Relaxed structures: RhCoAl2

One point defect at a time was put into RhCoAl2: Rh-on-Al antisite; Rh-on-Co antisite; Rh vacancy. The perfect cell has 32 atoms. Its lattice was held, and the atoms relaxed.

RhCoAl2 (Fm-3m), relaxed in MS-B86bl (VASP):
{"group": "Fm-3m", "cell": {"a": 5.837}, "sites": [["Al", "8c", 0.25, 0.25, 0.25], ["Co", "4a", 0, 0, 0], ["Rh", "4b", 0, 0, 0.5]]}

A neutral Rh-on-Al antisite in RhCoAl2 (Fm-3m), 32-atom cell, relaxed in r2SCAN (our DFT code):
{"group": "F-43m", "cell": {"a": 11.638}, "sites": [["Al", "4b", 0, 0, 0.5], ["Al", "4c", 0.25, 0.25, 0.25], ["Al", "4d", 0.25, 0.25, 0.75], ["Al", "24f", 0, 0, 0.2461], ["Al", "24g", 0.0005, 0.25, 0.25], ["Co", "16e", 0.1243, 0.1243, 0.6243], ["Co", "16e", 0.1265, 0.1265, 0.1265], ["Rh", "4a", 0, 0, 0], ["Rh", "16e", 0.1244, 0.1244, 0.3756], ["Rh", "16e", 0.1283, 0.1283, 0.8717]]}

A neutral Rh-on-Al antisite in RhCoAl2 (Fm-3m), 32-atom cell, relaxed in PBEsol (our DFT code):
{"group": "F-43m", "cell": {"a": 11.623}, "sites": [["Al", "4b", 0, 0, 0.5], ["Al", "4c", 0.25, 0.25, 0.25], ["Al", "4d", 0.25, 0.25, 0.75], ["Al", "24f", 0, 0, 0.2459], ["Al", "24g", 0.0005, 0.25, 0.25], ["Co", "16e", 0.1244, 0.1244, 0.6244], ["Co", "16e", 0.1264, 0.1264, 0.1264], ["Rh", "4a", 0, 0, 0], ["Rh", "16e", 0.1244, 0.1244, 0.3756], ["Rh", "16e", 0.1281, 0.1281, 0.8719]]}

A neutral Rh-on-Al antisite in RhCoAl2 (Fm-3m), 32-atom cell, relaxed in MS-B86bl (VASP):
{"group": "F-43m", "cell": {"a": 11.674}, "sites": [["Al", "4b", 0, 0, 0.5], ["Al", "4c", 0.25, 0.25, 0.25], ["Al", "4d", 0.25, 0.25, 0.75], ["Al", "24f", 0, 0, 0.2457], ["Al", "24g", 0.0005, 0.25, 0.25], ["Co", "16e", 0.1244, 0.1244, 0.6244], ["Co", "16e", 0.1266, 0.1266, 0.1266], ["Rh", "4a", 0, 0, 0], ["Rh", "16e", 0.1244, 0.1244, 0.3756], ["Rh", "16e", 0.1281, 0.1281, 0.8719]]}

A neutral Rh-on-Al antisite in RhCoAl2 (Fm-3m), 32-atom cell, relaxed in r2SCAN+rVV10 (our DFT code):
{"group": "F-43m", "cell": {"a": 11.613}, "sites": [["Al", "4b", 0, 0, 0.5], ["Al", "4c", 0.25, 0.25, 0.25], ["Al", "4d", 0.25, 0.25, 0.75], ["Al", "24f", 0, 0, 0.2462], ["Al", "24g", 0.0005, 0.25, 0.25], ["Co", "16e", 0.1244, 0.1244, 0.6244], ["Co", "16e", 0.1265, 0.1265, 0.1265], ["Rh", "4a", 0, 0, 0], ["Rh", "16e", 0.1244, 0.1244, 0.3756], ["Rh", "16e", 0.1283, 0.1283, 0.8717]]}

A neutral Rh-on-Co antisite in RhCoAl2 (Fm-3m), 32-atom cell, relaxed in r2SCAN (our DFT code):
{"group": "Fm-3m", "cell": {"a": 11.638}, "sites": [["Al", "32f", 0.1247, 0.1247, 0.3753], ["Al", "32f", 0.1266, 0.1266, 0.1266], ["Co", "4b", 0, 0, 0.5], ["Co", "24d", 0, 0.25, 0.25], ["Rh", "4a", 0, 0, 0], ["Rh", "8c", 0.25, 0.25, 0.25], ["Rh", "24e", 0, 0, 0.2509]]}

A neutral Rh-on-Co antisite in RhCoAl2 (Fm-3m), 32-atom cell, relaxed in PBEsol (our DFT code):
{"group": "Fm-3m", "cell": {"a": 11.623}, "sites": [["Al", "32f", 0.1247, 0.1247, 0.3753], ["Al", "32f", 0.1267, 0.1267, 0.1267], ["Co", "4b", 0, 0, 0.5], ["Co", "24d", 0, 0.25, 0.25], ["Rh", "4a", 0, 0, 0], ["Rh", "8c", 0.25, 0.25, 0.25], ["Rh", "24e", 0, 0, 0.2506]]}

A neutral Rh-on-Co antisite in RhCoAl2 (Fm-3m), 32-atom cell, relaxed in MS-B86bl (VASP):
{"group": "Fm-3m", "cell": {"a": 11.674}, "sites": [["Al", "32f", 0.1247, 0.1247, 0.3753], ["Al", "32f", 0.1265, 0.1265, 0.1265], ["Co", "4b", 0, 0, 0.5], ["Co", "24d", 0, 0.25, 0.25], ["Rh", "4a", 0, 0, 0], ["Rh", "8c", 0.25, 0.25, 0.25], ["Rh", "24e", 0, 0, 0.2508]]}

A neutral Rh-on-Co antisite in RhCoAl2 (Fm-3m), 32-atom cell, relaxed in r2SCAN+rVV10 (our DFT code):
{"group": "Fm-3m", "cell": {"a": 11.613}, "sites": [["Al", "32f", 0.1247, 0.1247, 0.3753], ["Al", "32f", 0.1266, 0.1266, 0.1266], ["Co", "4b", 0, 0, 0.5], ["Co", "24d", 0, 0.25, 0.25], ["Rh", "4a", 0, 0, 0], ["Rh", "8c", 0.25, 0.25, 0.25], ["Rh", "24e", 0, 0, 0.2508]]}

A neutral Rh vacancy in RhCoAl2 (Fm-3m), 32-atom cell, relaxed in r2SCAN (our DFT code):
{"group": "Fm-3m", "cell": {"a": 11.638}, "sites": [["Al", "32f", 0.1191, 0.1191, 0.3809], ["Al", "32f", 0.1251, 0.1251, 0.1251], ["Co", "8c", 0.25, 0.25, 0.25], ["Co", "24e", 0, 0, 0.2473], ["Rh", "4a", 0, 0, 0], ["Rh", "24d", 0, 0.25, 0.25]]}

A neutral Rh vacancy in RhCoAl2 (Fm-3m), 32-atom cell, relaxed in PBEsol (our DFT code):
{"group": "Fm-3m", "cell": {"a": 11.623}, "sites": [["Al", "32f", 0.1192, 0.1192, 0.3808], ["Al", "32f", 0.1253, 0.1253, 0.1253], ["Co", "8c", 0.25, 0.25, 0.25], ["Co", "24e", 0, 0, 0.2472], ["Rh", "4a", 0, 0, 0], ["Rh", "24d", 0, 0.25, 0.25]]}

A neutral Rh vacancy in RhCoAl2 (Fm-3m), 32-atom cell, relaxed in MS-B86bl (VASP):
{"group": "Fm-3m", "cell": {"a": 11.674}, "sites": [["Al", "32f", 0.1192, 0.1192, 0.3808], ["Al", "32f", 0.1251, 0.1251, 0.1251], ["Co", "8c", 0.25, 0.25, 0.25], ["Co", "24e", 0, 0, 0.2468], ["Rh", "4a", 0, 0, 0], ["Rh", "24d", 0, 0.25, 0.25]]}

A neutral Rh vacancy in RhCoAl2 (Fm-3m), 32-atom cell, relaxed in r2SCAN+rVV10 (our DFT code):
{"group": "Fm-3m", "cell": {"a": 11.613}, "sites": [["Al", "32f", 0.1191, 0.1191, 0.3809], ["Al", "32f", 0.1252, 0.1252, 0.1252], ["Co", "8c", 0.25, 0.25, 0.25], ["Co", "24e", 0, 0, 0.2472], ["Rh", "4a", 0, 0, 0], ["Rh", "24d", 0, 0.25, 0.25]]}
